Relaxed structures: BaZrS3

Films of BaZrS3 were cut with (001) or (100) faces. Each has the bulk's composition, and bare surfaces. Indices refer to the conventional cell of the ordered crystal (Pnma). The in-plane lattice was held at the bulk's, and all atoms relaxed.

The (100) surface of BaZrS3 (Pnma), 10.8 Å film, relaxed in PBE (GPAW):
30
Lattice="10.0384 0 0 0 7.0394 0 0 0 23.1717" pbc="T T F"
S 5.158 4.911 6.667
S 9.9 4.911 6.667
S 7.529 0.505 7.616
S 2.51 7.034 7.89
Ba 2.51 3.743 7.989
Zr 5.131 6.819 8.042
Zr 9.927 6.819 8.042
Ba 7.529 3.572 8.36
S 0.204 2.099 9.474
S 4.815 2.099 9.474
S 5.371 5.629 10.153
S 9.686 5.629 10.153
Ba 2.51 0.166 11.075
S 2.51 3.952 11.495
Zr 0 3.52 11.586
Zr 5.019 3.52 11.586
S 7.529 3.088 11.677
Ba 7.529 6.873 12.096
S 0.352 1.411 13.019
S 4.667 1.411 13.019
S 5.223 4.94 13.697
S 9.835 4.94 13.697
Ba 2.51 3.467 14.812
Zr 0.112 0.221 15.13
Zr 4.907 0.221 15.13
Ba 7.529 3.296 15.183
S 7.529 0.005 15.282
S 2.51 6.535 15.555
S 0.139 2.128 16.505
S 4.88 2.128 16.505
